Relaxed structures from a DFT study of Cu on B's site in BN (P63/mmc)

They can include metastable forms and reference structures, such as a clean host or a free molecule. Learned potentials proposed many of the starting structures, and made any amorphous part.

A periodic cell (B99CuN100, atomic moments summing to 1.7 μB), relaxed in r2SCAN+rVV10:
200
Lattice="12.5026 0 0 6.2513 10.8276 0 0 0 13.0573" pbc="T T T"
N 16.237 9.366 1.542
N 3.775 0.718 1.577
N 6.248 0.719 1.583
N 8.726 0.719 1.555
B 5.009 1.448 1.585
B 7.489 1.444 1.577
B 9.975 1.443 1.628
N 5.001 2.891 1.606
N 7.497 2.888 1.601
N 9.992 2.893 1.638
B 3.751 3.614 1.613
B 6.25 3.61 1.606
B 8.747 3.612 1.609
N 3.752 5.058 1.595
N 6.252 5.052 1.613
N 8.748 5.056 1.603
N 11.241 5.076 1.569
N 13.759 5.075 1.567
B 5.003 5.772 1.596
B 7.5 5.774 1.603
B 9.995 5.784 1.58
B 12.501 5.783 1.573
B 15.006 5.782 1.577
N 4.996 7.212 1.585
N 7.498 7.214 1.595
N 10.002 7.221 1.581
N 12.502 7.223 1.578
N 15.001 7.219 1.566
B 6.247 7.936 1.594
B 8.752 7.93 1.575
B 11.253 7.941 1.579
B 13.751 7.94 1.569
B 16.248 7.932 1.562
N 6.251 9.373 1.619
N 8.767 9.362 1.562
N 11.254 9.382 1.584
N 13.748 9.381 1.574
B 7.516 10.082 1.642
B 10.007 10.102 1.575
B 12.502 10.103 1.579
B 14.995 10.102 1.557
B 17.489 10.083 1.616
B 2.526 1.442 1.663
N 2.508 2.892 1.655
B 11.24 3.634 1.658
B 13.763 3.632 1.664
N 1.371 0.649 1.813
N 11.137 0.655 1.751
N 12.5 3.028 1.833
Cu 12.488 1.424 2.74
B 3.756 0.72 4.928
B 6.251 0.721 4.895
B 8.746 0.72 4.926
N 5.001 1.444 4.905
N 7.501 1.443 4.906
N 12.502 1.443 4.913
B 5.001 2.888 4.904
B 7.5 2.887 4.906
N 3.75 3.609 4.918
N 6.251 3.609 4.899
N 8.752 3.609 4.92
B 3.751 5.054 4.903
B 6.251 5.053 4.895
B 8.751 5.054 4.906
B 11.251 5.058 4.928
B 13.754 5.058 4.926
N 5.001 5.775 4.896
N 7.501 5.775 4.899
N 10.002 5.775 4.907
N 12.502 5.774 4.912
N 15.003 5.775 4.903
B 5 7.217 4.903
B 7.501 7.217 4.906
B 10.002 7.219 4.897
B 12.502 7.219 4.891
B 15.002 7.218 4.893
N 6.25 7.94 4.918
N 8.752 7.94 4.908
N 11.252 7.941 4.891
N 13.753 7.94 4.888
N 16.252 7.94 4.902
B 8.755 9.38 4.928
B 11.252 9.384 4.893
B 13.752 9.383 4.89
B 16.249 9.38 4.924
N 10.001 10.106 4.913
N 12.502 10.105 4.89
N 15.003 10.106 4.91
B 1.271 0.71 4.974
B 11.232 0.71 4.975
N 2.503 1.444 4.968
N 9.998 1.444 4.968
B 2.504 2.89 4.951
B 9.997 2.89 4.953
B 12.502 2.911 4.973
N 11.25 3.611 4.969
N 13.754 3.611 4.968
B 6.251 9.379 4.952
N 7.502 10.103 4.97
N 17.502 10.103 4.966
N 1.25 0.722 8.172
N 3.751 0.722 8.167
N 6.251 0.722 8.159
N 8.752 0.722 8.165
N 11.252 0.722 8.17
B 2.501 1.444 8.175
B 5.001 1.444 8.165
B 7.501 1.444 8.164
B 10.001 1.444 8.173
B 12.502 1.444 8.183
N 2.501 2.887 8.172
N 5.001 2.887 8.163
N 7.502 2.887 8.163
N 10.002 2.887 8.171
N 12.503 2.887 8.172
B 3.751 3.61 8.168
B 6.251 3.609 8.163
B 8.751 3.61 8.168
B 11.252 3.61 8.174
B 13.753 3.61 8.174
N 3.751 5.053 8.161
N 6.251 5.053 8.159
N 8.752 5.053 8.163
N 11.252 5.053 8.167
N 13.753 5.053 8.166
B 5.001 5.774 8.161
B 7.501 5.774 8.162
B 10.002 5.775 8.165
B 12.502 5.775 8.166
B 15.003 5.775 8.163
N 5.001 7.218 8.16
N 7.502 7.218 8.162
N 10.002 7.218 8.16
N 12.502 7.218 8.157
N 15.003 7.218 8.157
B 6.251 7.939 8.166
B 8.752 7.94 8.164
B 11.252 7.94 8.16
B 13.753 7.94 8.158
B 16.253 7.94 8.162
N 6.251 9.384 8.169
N 8.752 9.384 8.166
N 11.252 9.384 8.158
N 13.753 9.384 8.156
N 16.253 9.384 8.163
B 7.502 10.105 8.173
B 10.002 10.105 8.166
B 12.502 10.105 8.159
B 15.003 10.105 8.164
B 17.503 10.105 8.172
B 1.249 0.723 11.441
B 3.75 0.722 11.426
B 6.252 0.722 11.411
B 8.753 0.722 11.419
B 11.254 0.722 11.437
N 2.501 1.443 11.435
N 5.001 1.443 11.416
N 7.502 1.443 11.412
N 10.002 1.444 11.429
N 12.503 1.443 11.431
B 2.5 2.887 11.435
B 5.001 2.887 11.42
B 7.502 2.887 11.418
B 10.003 2.887 11.434
B 12.503 2.886 11.443
N 3.751 3.609 11.422
N 6.251 3.609 11.415
N 8.752 3.609 11.422
N 11.252 3.609 11.436
N 13.753 3.609 11.434
B 3.751 5.053 11.417
B 6.252 5.053 11.415
B 8.752 5.052 11.42
B 11.253 5.052 11.427
B 13.753 5.052 11.424
N 5.001 5.774 11.411
N 7.502 5.774 11.414
N 10.002 5.774 11.415
N 12.503 5.774 11.414
N 15.003 5.774 11.411
B 5.001 7.218 11.412
B 7.502 7.218 11.415
B 10.002 7.218 11.412
B 12.503 7.217 11.408
B 15.003 7.218 11.407
N 6.252 7.94 11.414
N 8.752 7.94 11.412
N 11.253 7.94 11.406
N 13.753 7.94 11.401
N 16.254 7.94 11.405
B 6.252 9.384 11.425
B 8.751 9.384 11.422
B 11.252 9.384 11.409
B 13.754 9.384 11.404
B 16.254 9.384 11.415
N 7.502 10.105 11.428
N 10.002 10.106 11.415
N 12.503 10.105 11.405
N 15.003 10.106 11.406
N 17.504 10.105 11.423

A periodic cell (B99CuN100, charge -1, atomic moments summing to 0.9 μB), relaxed in r2SCAN+rVV10:
200
Lattice="12.5026 0 0 6.2513 10.8276 0 0 0 13.0573" pbc="T T T"
N 11.236 5.093 1.502
N 13.76 5.096 1.481
B 9.995 5.784 1.54
B 12.497 5.793 1.496
B 15.002 5.785 1.514
N 9.999 7.222 1.545
N 12.496 7.235 1.516
N 14.996 7.222 1.519
B 11.246 7.946 1.541
B 13.747 7.945 1.525
B 16.244 7.927 1.536
N 13.743 9.385 1.543
N 16.229 9.352 1.526
B 14.995 10.102 1.543
N 3.761 0.72 1.577
N 6.246 0.72 1.572
N 8.731 0.718 1.563
B 4.998 1.442 1.584
B 7.495 1.441 1.579
N 4.996 2.886 1.608
N 7.5 2.885 1.614
B 3.733 3.603 1.623
B 6.248 3.602 1.612
B 8.764 3.599 1.64
N 6.248 5.045 1.618
N 8.749 5.049 1.598
N 3.747 5.051 1.577
B 4.996 5.765 1.591
B 7.5 5.765 1.603
N 4.995 7.205 1.576
N 7.499 7.205 1.593
B 6.247 7.931 1.606
B 8.751 7.929 1.565
N 8.763 9.356 1.563
N 11.25 9.386 1.562
B 9.997 10.104 1.569
B 12.496 10.107 1.559
B 2.493 1.437 1.703
B 9.999 1.428 1.722
N 2.49 2.898 1.708
N 10.007 2.892 1.732
B 11.271 3.658 1.75
B 13.73 3.664 1.734
N 6.244 9.358 1.667
B 7.512 10.082 1.685
B 17.474 10.077 1.685
N 1.347 0.637 1.847
N 11.134 0.621 1.893
N 12.506 3.097 2.029
Cu 12.507 1.409 2.844
B 3.752 0.721 4.926
B 6.252 0.722 4.887
B 8.751 0.721 4.929
N 5.001 1.444 4.904
N 7.502 1.444 4.906
B 5.001 2.888 4.903
B 7.502 2.888 4.906
N 3.752 3.61 4.925
N 6.252 3.609 4.899
N 8.751 3.609 4.931
B 3.751 5.053 4.897
B 6.252 5.053 4.892
B 8.752 5.053 4.904
B 11.252 5.053 4.923
B 13.754 5.053 4.921
N 5.001 5.774 4.894
N 7.502 5.774 4.898
N 10.002 5.775 4.901
N 12.503 5.775 4.902
N 15.004 5.775 4.894
B 5.001 7.217 4.902
B 7.502 7.217 4.905
B 10.003 7.218 4.884
B 12.503 7.218 4.871
B 15.003 7.218 4.878
N 6.252 7.937 4.93
N 8.753 7.938 4.906
N 11.253 7.94 4.874
N 13.753 7.94 4.87
N 16.253 7.938 4.901
B 8.753 9.381 4.933
B 11.253 9.384 4.877
B 13.753 9.384 4.876
B 16.253 9.381 4.933
N 10.002 10.105 4.912
N 12.503 10.106 4.877
N 15.003 10.105 4.911
B 1.263 0.71 5
B 11.24 0.71 5.001
N 2.503 1.444 4.984
N 10 1.443 4.99
N 12.502 1.441 5.012
B 2.502 2.89 4.961
B 10.002 2.889 4.966
B 12.503 2.902 4.98
N 11.249 3.613 4.994
N 13.757 3.613 4.993
B 6.251 9.378 4.976
N 7.503 10.098 5.003
N 17.502 10.097 5.007
N 1.25 0.722 8.196
N 3.751 0.722 8.178
N 6.251 0.722 8.165
N 8.752 0.722 8.177
N 11.252 0.722 8.196
B 2.501 1.444 8.189
B 5.001 1.443 8.172
B 7.502 1.443 8.172
B 10.002 1.444 8.19
B 12.503 1.444 8.202
N 2.501 2.887 8.186
N 5.001 2.887 8.17
N 7.502 2.887 8.171
N 10.002 2.887 8.188
N 12.503 2.887 8.195
B 3.751 3.609 8.174
B 6.251 3.609 8.168
B 8.752 3.609 8.177
B 11.252 3.609 8.187
B 13.753 3.609 8.185
N 3.751 5.053 8.165
N 6.252 5.053 8.165
N 8.752 5.053 8.169
N 11.252 5.053 8.174
N 13.753 5.053 8.171
B 5.001 5.774 8.165
B 7.502 5.774 8.168
B 10.002 5.774 8.169
B 12.503 5.774 8.168
B 15.003 5.774 8.165
N 5.001 7.218 8.167
N 7.502 7.218 8.169
N 10.002 7.218 8.163
N 12.503 7.218 8.156
N 15.003 7.218 8.158
B 6.251 7.94 8.176
B 8.752 7.94 8.171
B 11.252 7.94 8.16
B 13.753 7.94 8.158
B 16.253 7.94 8.168
N 6.252 9.384 8.189
N 8.752 9.384 8.178
N 11.253 9.384 8.16
N 13.753 9.384 8.158
N 16.253 9.384 8.176
B 7.502 10.105 8.191
B 10.002 10.105 8.173
B 12.503 10.105 8.161
B 15.003 10.105 8.171
B 17.504 10.105 8.189
B 3.749 0.723 11.438
B 6.251 0.723 11.418
B 8.754 0.723 11.436
N 2.5 1.444 11.449
N 5.001 1.444 11.421
N 7.501 1.444 11.421
B 5.001 2.888 11.43
B 7.502 2.888 11.432
N 3.751 3.609 11.427
N 6.251 3.609 11.422
N 8.752 3.609 11.434
N 11.252 3.609 11.446
N 13.753 3.609 11.441
B 3.751 5.053 11.418
B 6.252 5.053 11.424
B 8.752 5.053 11.427
B 11.252 5.051 11.429
B 13.753 5.051 11.424
N 5.001 5.774 11.412
N 7.501 5.775 11.418
N 10.001 5.775 11.41
N 12.502 5.775 11.401
N 15.004 5.774 11.4
B 5.002 7.219 11.419
B 7.501 7.219 11.425
B 10.001 7.218 11.409
B 12.503 7.217 11.396
B 15.004 7.218 11.399
N 6.251 7.94 11.424
N 8.751 7.94 11.414
N 11.252 7.94 11.393
N 13.753 7.94 11.387
N 16.254 7.94 11.403
B 6.251 9.385 11.449
B 8.75 9.385 11.434
B 11.252 9.384 11.407
B 13.754 9.384 11.402
B 16.255 9.385 11.428
N 7.501 10.106 11.448
N 10.002 10.106 11.418
N 12.502 10.106 11.399
N 15.003 10.106 11.411
N 17.504 10.106 11.444
B 1.248 0.723 11.47
B 11.254 0.723 11.469
N 10.002 1.444 11.45
N 12.503 1.444 11.462
B 2.499 2.887 11.45
B 10.004 2.887 11.455
B 12.503 2.886 11.467

A periodic cell (B99CuN100, charge +1, atomic moments summing to 2.4 μB), relaxed in r2SCAN+rVV10:
200
Lattice="12.5026 0 0 6.2513 10.8276 0 0 0 13.0573" pbc="T T T"
N 3.773 0.716 1.582
N 6.253 0.718 1.588
N 8.725 0.718 1.57
B 2.537 1.446 1.642
B 5.013 1.443 1.587
B 7.489 1.449 1.583
B 9.963 1.447 1.631
N 2.504 2.891 1.618
N 5.003 2.885 1.595
N 7.495 2.891 1.597
N 9.993 2.892 1.617
B 3.759 3.611 1.587
B 6.248 3.613 1.6
B 8.74 3.615 1.595
B 11.227 3.641 1.637
B 13.771 3.64 1.636
N 3.751 5.051 1.584
N 6.246 5.054 1.605
N 8.745 5.056 1.598
N 11.242 5.077 1.573
N 13.76 5.074 1.566
B 4.998 5.776 1.591
B 7.496 5.775 1.6
B 9.991 5.783 1.584
B 12.502 5.785 1.571
B 15.01 5.783 1.562
N 5.002 7.217 1.582
N 7.504 7.216 1.593
N 10.005 7.218 1.59
N 12.503 7.221 1.582
N 15.001 7.218 1.57
B 6.252 7.931 1.582
B 8.758 7.929 1.586
B 11.253 7.94 1.588
B 13.753 7.941 1.578
B 16.25 7.929 1.56
N 6.25 9.377 1.607
N 8.767 9.366 1.577
N 11.257 9.38 1.591
N 13.75 9.381 1.58
N 16.237 9.366 1.558
B 7.516 10.07 1.634
B 10.013 10.098 1.585
B 12.504 10.104 1.587
B 14.993 10.101 1.567
B 17.487 10.074 1.623
N 1.37 0.651 1.816
N 11.13 0.653 1.799
N 12.499 3.027 1.818
Cu 12.497 1.441 2.771
N 12.503 1.444 4.836
B 3.76 0.719 4.929
B 6.251 0.72 4.902
B 8.742 0.719 4.933
N 5.002 1.444 4.909
N 7.5 1.444 4.909
B 5.002 2.888 4.909
B 7.499 2.888 4.909
N 3.75 3.609 4.918
N 6.25 3.609 4.897
N 8.752 3.609 4.92
B 3.751 5.054 4.907
B 6.25 5.053 4.898
B 8.75 5.054 4.91
B 11.25 5.062 4.931
B 13.754 5.062 4.933
N 5 5.775 4.896
N 7.501 5.775 4.898
N 10 5.776 4.909
N 12.502 5.776 4.914
N 15.003 5.776 4.906
B 5 7.217 4.907
B 7.502 7.217 4.909
B 10.003 7.219 4.903
B 12.502 7.222 4.897
B 15.001 7.219 4.9
N 6.251 7.941 4.918
N 8.752 7.939 4.91
N 11.252 7.94 4.893
N 13.752 7.94 4.891
N 16.252 7.939 4.906
B 8.759 9.378 4.934
B 11.255 9.382 4.898
B 13.75 9.383 4.897
B 16.245 9.378 4.932
N 10.004 10.105 4.916
N 12.502 10.106 4.893
N 15.001 10.105 4.914
B 1.278 0.706 4.957
B 11.225 0.706 4.957
N 2.504 1.444 4.962
N 9.998 1.443 4.962
B 2.505 2.89 4.953
B 9.996 2.891 4.953
B 12.502 2.919 4.957
N 11.25 3.613 4.961
N 13.754 3.613 4.961
B 6.251 9.378 4.953
N 7.503 10.102 4.961
N 17.501 10.103 4.96
N 1.25 0.722 8.167
N 3.751 0.722 8.166
N 6.251 0.722 8.161
N 8.752 0.722 8.165
N 11.253 0.722 8.167
B 2.501 1.444 8.171
B 5.001 1.444 8.165
B 7.501 1.444 8.165
B 10.001 1.444 8.17
B 12.502 1.444 8.172
N 2.501 2.887 8.169
N 5.001 2.888 8.163
N 7.502 2.888 8.163
N 10.002 2.887 8.17
N 12.503 2.887 8.166
B 3.751 3.61 8.166
B 6.251 3.609 8.162
B 8.751 3.61 8.167
B 11.251 3.61 8.17
B 13.754 3.61 8.169
N 3.751 5.053 8.161
N 6.251 5.053 8.159
N 8.752 5.053 8.162
N 11.252 5.053 8.165
N 13.753 5.053 8.164
B 5.001 5.775 8.161
B 7.501 5.775 8.162
B 10.001 5.775 8.164
B 12.502 5.775 8.164
B 15.004 5.775 8.162
N 5.001 7.218 8.16
N 7.501 7.218 8.162
N 10.002 7.218 8.161
N 12.503 7.218 8.158
N 15.003 7.218 8.158
B 6.251 7.939 8.165
B 8.752 7.94 8.164
B 11.252 7.94 8.16
B 13.753 7.94 8.159
B 16.253 7.94 8.162
N 6.251 9.384 8.168
N 8.752 9.384 8.166
N 11.252 9.384 8.159
N 13.753 9.384 8.158
N 16.253 9.384 8.163
B 7.502 10.104 8.17
B 10.002 10.105 8.165
B 12.502 10.106 8.16
B 15.003 10.105 8.164
B 17.503 10.104 8.169
B 1.251 0.721 11.448
B 3.752 0.722 11.422
B 6.252 0.722 11.41
B 8.751 0.722 11.419
B 11.252 0.721 11.446
N 2.501 1.444 11.442
N 5.001 1.444 11.416
N 7.502 1.444 11.414
N 10.002 1.443 11.439
B 2.501 2.888 11.432
B 5.002 2.887 11.414
B 7.502 2.887 11.414
B 10.002 2.887 11.432
B 12.503 2.888 11.449
N 3.751 3.609 11.42
N 6.252 3.609 11.413
N 8.752 3.609 11.422
N 11.253 3.609 11.443
N 13.753 3.609 11.44
B 3.751 5.053 11.41
B 6.251 5.053 11.409
B 8.752 5.053 11.414
B 11.253 5.053 11.421
B 13.753 5.054 11.418
N 5.001 5.774 11.409
N 7.502 5.774 11.412
N 10.002 5.774 11.416
N 12.503 5.775 11.415
N 15.003 5.775 11.409
B 5.001 7.218 11.407
B 7.502 7.218 11.411
B 10.002 7.218 11.41
B 12.503 7.219 11.406
B 15.003 7.218 11.402
N 6.252 7.94 11.415
N 8.752 7.94 11.414
N 11.252 7.94 11.408
N 13.753 7.94 11.404
N 16.254 7.94 11.406
B 6.252 9.384 11.427
B 8.752 9.383 11.42
B 11.253 9.384 11.409
B 13.753 9.384 11.404
B 16.253 9.384 11.414
N 7.502 10.106 11.437
N 10.002 10.106 11.418
N 12.503 10.106 11.408
N 15.004 10.106 11.411
N 17.504 10.106 11.432
N 12.503 1.444 11.464

A periodic cell (B47CuN48, charge +1, net moment 3 μB), relaxed in HSE06:
96
Lattice="3.7508 -6.4965 6.5286 -7.5016 0 6.5286 -5.001 -8.662 0" pbc="T T T"
N -3.751 -3.591 1.545
B -2.502 -2.887 1.541
N -2.516 -1.454 1.541
B -3.728 -9.427 1.632
B -2.454 -7.215 1.634
N -2.499 -5.773 1.603
B -3.734 -5.023 1.616
B -1.245 -5.05 1.577
N -1.252 -3.608 1.562
B 0.001 -2.895 1.574
N 0.001 -1.446 1.598
B -1.267 -0.753 1.607
N -6.377 -8.006 1.776
N -3.623 -8.015 1.811
N -5.008 -5.633 1.791
Cu -5.009 -7.221 2.734
N -4.998 -7.219 4.807
B -3.751 -12.272 4.9
N -2.5 -11.552 4.906
N -5.002 -11.547 4.903
B -7.51 -10.108 4.914
B -5 -10.11 4.929
B -2.491 -10.113 4.915
N -8.754 -9.383 4.898
N -6.254 -9.386 4.934
N -3.746 -9.389 4.934
N -1.246 -9.386 4.89
B -6.278 -7.956 4.919
B -3.721 -7.958 4.918
B -8.761 -7.942 4.915
B -1.239 -7.944 4.902
N -7.504 -7.219 4.933
N -2.494 -7.22 4.927
N 0.003 -7.218 4.877
B -7.505 -5.772 4.923
B -2.496 -5.773 4.921
B 0 -5.775 4.887
B -5 -5.743 4.916
N -1.252 -5.051 4.894
N 1.248 -5.051 4.89
N -6.251 -5.049 4.929
N -3.749 -5.048 4.93
B -6.254 -3.6 4.905
B -3.752 -3.601 4.911
B -1.252 -3.608 4.901
N -5.002 -2.884 4.893
N -2.502 -2.886 4.9
B -5.006 -1.44 4.89
B -3.799 -13.708 8.148
N -6.256 -12.27 8.128
N -3.76 -12.266 8.139
B -7.503 -11.553 8.131
B -5.012 -11.544 8.122
N -9.982 -10.129 8.113
N -7.495 -10.11 8.127
N -5.006 -10.103 8.125
N -2.516 -10.077 8.098
B -8.737 -9.393 8.12
B -6.251 -9.382 8.127
B -3.765 -9.368 8.112
B -1.257 -9.372 8.086
N -8.723 -7.947 8.113
N -6.244 -7.939 8.124
N -3.758 -7.931 8.117
N -1.261 -7.935 8.091
B -7.484 -7.216 8.121
B -5.002 -7.21 8.138
B -2.509 -7.213 8.113
B -0.014 -7.22 8.083
N -7.503 -5.774 8.124
N -5.009 -5.771 8.138
N -2.511 -5.774 8.128
N -0.031 -5.777 8.096
B -6.255 -5.051 8.131
B -3.756 -5.056 8.137
B -1.271 -5.05 8.116
N -6.251 -3.61 8.123
N -3.747 -3.618 8.134
B -4.992 -2.905 8.122
B -2.529 -11.511 8.155
B -7.505 -14.436 11.425
N -8.754 -13.715 11.437
N -6.254 -13.715 11.433
B -8.75 -12.273 11.429
B -6.251 -12.272 11.424
N -7.5 -11.552 11.42
N -4.998 -11.55 11.424
B -7.497 -10.109 11.409
B -5 -10.105 11.41
N -6.249 -9.385 11.396
N -3.751 -9.382 11.411
B -6.249 -7.941 11.4
B -3.753 -7.938 11.408
N -5.001 -7.216 11.406
N -2.503 -7.217 11.417
B -5.003 -5.774 11.418

A periodic cell (B47CuN48, net moment 2 μB), relaxed in HSE06:
96
Lattice="3.7508 -6.4965 6.5286 -7.5016 0 6.5286 -5.001 -8.662 0" pbc="T T T"
N -3.748 -3.588 1.547
B -2.502 -2.886 1.544
N -2.519 -1.456 1.529
B -3.731 -9.414 1.636
N -2.493 -5.77 1.64
B -1.246 -5.053 1.604
B -3.743 -5.026 1.643
N -1.251 -3.611 1.579
B 0.001 -2.892 1.592
N -0.002 -1.454 1.613
B -1.269 -0.743 1.604
N -6.381 -8.008 1.723
B -2.467 -7.222 1.651
N -3.621 -8.018 1.784
N -5.008 -5.624 1.789
Cu -5.017 -7.231 2.649
B -3.749 -12.272 4.898
N -2.499 -11.551 4.899
N -5.001 -11.548 4.903
B -7.508 -10.108 4.907
B -5 -10.109 4.927
B -2.494 -10.111 4.912
N -8.753 -9.384 4.893
N -6.253 -9.385 4.935
N -3.748 -9.386 4.938
N -1.247 -9.385 4.89
B -6.272 -7.951 4.938
B -3.729 -7.952 4.935
B -8.759 -7.942 4.91
B -1.243 -7.943 4.899
N -7.504 -7.219 4.937
N -5 -7.218 4.869
N -2.496 -7.219 4.931
N 0.002 -7.217 4.877
B -7.504 -5.773 4.927
B -5.001 -5.751 4.936
B -2.497 -5.773 4.92
B 0.002 -5.774 4.886
N -1.251 -5.052 4.895
N 1.25 -5.051 4.885
N -6.251 -5.049 4.938
N -3.75 -5.05 4.934
B -6.254 -3.602 4.906
B -3.752 -3.603 4.907
B -1.25 -3.609 4.897
N -5.001 -2.886 4.893
N -2.501 -2.886 4.896
B -5.005 -1.441 4.887
B -3.79 -13.712 8.15
N -6.259 -12.271 8.127
B -7.503 -11.551 8.126
B -5.01 -11.544 8.137
N -9.983 -10.13 8.095
N -7.496 -10.11 8.121
N -5.004 -10.098 8.13
N -2.518 -10.075 8.095
B -8.742 -9.39 8.109
B -6.252 -9.384 8.127
B -3.761 -9.367 8.113
B -1.256 -9.375 8.087
N -8.722 -7.946 8.106
N -6.241 -7.94 8.123
N -3.756 -7.928 8.118
N -1.258 -7.936 8.089
B -7.487 -7.221 8.12
B -5.001 -7.212 8.134
B -2.503 -7.216 8.112
B -0.011 -7.216 8.076
N -7.497 -5.779 8.133
N -5.005 -5.772 8.133
N -2.514 -5.777 8.122
N -0.036 -5.773 8.083
B -6.254 -5.051 8.134
B -3.755 -5.055 8.132
B -1.271 -5.051 8.11
N -6.248 -3.613 8.127
N -3.748 -3.618 8.125
B -4.993 -2.9 8.114
N -3.767 -12.261 8.162
B -2.52 -11.515 8.174
B -7.505 -14.435 11.419
N -8.752 -13.715 11.41
N -6.252 -13.715 11.425
B -8.75 -12.274 11.422
B -6.252 -12.272 11.424
N -7.5 -11.55 11.416
N -4.999 -11.55 11.429
B -7.498 -10.108 11.411
B -5.001 -10.106 11.414
N -6.249 -9.384 11.4
N -3.751 -9.382 11.414
B -6.249 -7.94 11.403
B -3.752 -7.938 11.409
N -5 -7.217 11.403
N -2.501 -7.217 11.411
B -5 -5.773 11.415

A periodic cell (B47CuN48, charge -1, net moment 1 μB), relaxed in HSE06:
96
Lattice="3.7508 -6.4965 6.5286 -7.5016 0 6.5286 -5.001 -8.662 0" pbc="T T T"
B -2.51 -2.882 1.48
N -2.521 -1.457 1.475
B -1.277 -5.065 1.604
N -1.261 -3.619 1.554
B -0.011 -2.895 1.587
N -0.004 -1.467 1.631
B -1.279 -0.739 1.635
B -3.72 -9.427 1.652
B -2.495 -7.245 1.669
N -2.519 -5.776 1.675
B -3.781 -5 1.698
N -3.63 -8.051 1.79
N -6.376 -8.029 1.828
N -5.015 -5.549 1.977
Cu -4.995 -7.249 2.714
B -3.749 -12.272 4.906
N -5.001 -11.55 4.912
N -2.499 -11.55 4.903
B -7.504 -10.106 4.911
B -5.001 -10.108 4.939
B -2.498 -10.109 4.915
N -8.752 -9.382 4.892
N -1.25 -9.383 4.879
B -3.739 -7.95 4.947
B -8.756 -7.939 4.914
B -1.247 -7.941 4.887
N -5.001 -7.217 4.947
N -2.499 -7.218 4.927
N 0.001 -7.218 4.866
B -7.504 -5.772 4.937
B -5.003 -5.758 4.942
B -2.499 -5.773 4.919
B 0.001 -5.774 4.884
N -1.25 -5.052 4.895
N 1.251 -5.052 4.888
N -3.749 -5.049 4.949
B -6.252 -3.606 4.906
B -3.752 -3.607 4.905
B -1.25 -3.609 4.899
N -5.001 -2.886 4.887
N -2.501 -2.887 4.895
B -5.002 -1.442 4.883
N -6.253 -9.387 4.956
N -3.749 -9.388 4.952
B -6.265 -7.948 4.956
N -7.504 -7.217 4.951
N -6.254 -5.048 4.957
N 0 -10.068 7.992
N -2.527 -10.046 8.042
B -1.258 -9.359 8.019
N -1.262 -7.918 8.03
B -0.007 -7.209 8.033
N -6.253 -12.269 8.135
B -7.498 -11.556 8.128
N -9.974 -10.157 8.085
N -7.494 -10.115 8.122
N -5.005 -10.099 8.131
B -8.746 -9.398 8.102
B -6.25 -9.388 8.127
B -3.764 -9.357 8.082
N -8.726 -7.953 8.097
N -6.249 -7.942 8.124
N -3.764 -7.918 8.095
B -7.499 -7.224 8.117
B -5.009 -7.211 8.126
B -2.508 -7.209 8.079
N -7.511 -5.78 8.133
N -5.012 -5.774 8.134
N -2.513 -5.771 8.107
N -0.029 -5.766 8.071
B -6.265 -5.058 8.132
B -3.757 -5.06 8.127
B -1.261 -5.05 8.102
N -6.257 -3.623 8.125
N -3.745 -3.626 8.124
B -4.995 -2.917 8.109
B -3.763 -13.723 8.213
N -3.752 -12.256 8.234
B -4.991 -11.55 8.16
B -2.495 -11.48 8.256
B -7.504 -14.435 11.425
N -8.751 -13.714 11.416
N -6.252 -13.714 11.427
B -8.751 -12.273 11.429
B -6.253 -12.271 11.429
N -7.501 -11.549 11.413
N -5.001 -11.548 11.433
B -7.501 -10.106 11.406
B -5.001 -10.104 11.411
N -6.25 -9.383 11.389
N -3.75 -9.381 11.408
B -6.249 -7.939 11.395
B -3.751 -7.937 11.406
N -5 -7.216 11.397
N -2.5 -7.217 11.405
B -4.999 -5.772 11.419

A periodic cell (B47CuN48, charge -2), relaxed in HSE06:
96
Lattice="3.7508 -6.4965 6.5286 -7.5016 0 6.5286 -5.001 -8.662 0" pbc="T T T"
N -3.75 -3.585 1.474
B -2.51 -2.883 1.483
N -2.523 -1.459 1.467
B -1.267 -5.057 1.611
N -1.253 -3.609 1.559
B -0.005 -2.871 1.603
B -3.714 -9.383 1.725
B -2.485 -7.251 1.736
N -2.498 -5.772 1.708
B -3.779 -5.024 1.728
N -0.002 -1.448 1.687
B -1.288 -0.711 1.697
N -6.405 -8.022 1.937
N -3.601 -8.029 1.95
N -5.008 -5.587 1.999
Cu -5.014 -7.234 2.984
B -3.748 -12.273 4.9
N -4.998 -11.554 4.903
N -2.499 -11.552 4.892
B -7.498 -10.106 4.879
B -5.001 -10.109 4.915
B -2.503 -10.107 4.897
N -8.751 -9.384 4.865
N -6.252 -9.392 4.92
N -3.749 -9.392 4.927
N -1.25 -9.384 4.864
B -8.752 -7.938 4.893
B -6.254 -7.941 4.884
B -3.747 -7.943 4.885
B -1.251 -7.938 4.874
N -7.51 -7.214 4.925
N -2.493 -7.214 4.914
N 0.002 -7.217 4.858
B -7.505 -5.774 4.919
B -5.002 -5.77 4.891
B -2.498 -5.773 4.901
B 0.003 -5.774 4.881
N -1.246 -5.051 4.887
N 1.254 -5.054 4.884
N -6.258 -5.046 4.935
N -3.744 -5.047 4.923
B -6.252 -3.61 4.888
B -3.749 -3.611 4.88
B -1.248 -3.609 4.886
N -5 -2.886 4.865
N -2.499 -2.888 4.872
B -5 -1.442 4.866
N -5 -7.218 5.024
N -2.522 -10.066 8.044
B -1.256 -9.377 8.015
N -1.266 -7.932 8.009
B -0.01 -7.217 8.011
N -0.045 -5.775 8.039
N -6.254 -12.273 8.108
B -7.494 -11.554 8.095
B -4.988 -11.557 8.147
N -9.973 -10.141 8.069
N -7.49 -10.114 8.089
N -5.001 -10.103 8.113
B -8.741 -9.39 8.077
B -6.244 -9.388 8.098
B -3.757 -9.369 8.07
N -8.708 -7.948 8.076
N -6.237 -7.943 8.102
N -3.759 -7.926 8.081
B -7.487 -7.223 8.093
B -5.001 -7.212 8.1
B -2.506 -7.215 8.053
N -7.5 -5.776 8.123
N -5.009 -5.771 8.114
N -2.518 -5.775 8.077
B -3.758 -5.057 8.096
B -1.266 -5.056 8.068
B -6.261 -5.048 8.116
N -6.25 -3.611 8.118
N -3.742 -3.621 8.092
B -4.991 -2.899 8.087
N -3.76 -12.265 8.247
B -3.771 -13.744 8.251
B -2.485 -11.513 8.273
B -7.502 -14.435 11.417
N -8.75 -13.715 11.411
N -6.253 -13.712 11.415
B -8.753 -12.273 11.422
B -6.254 -12.27 11.422
N -7.504 -11.549 11.404
N -5.005 -11.546 11.428
B -7.504 -10.105 11.398
B -5.004 -10.105 11.408
N -6.252 -9.382 11.382
N -3.753 -9.382 11.401
B -6.25 -7.938 11.393
B -3.75 -7.939 11.401
N -4.999 -7.217 11.394
N -2.501 -7.217 11.395
B -4.998 -5.774 11.417
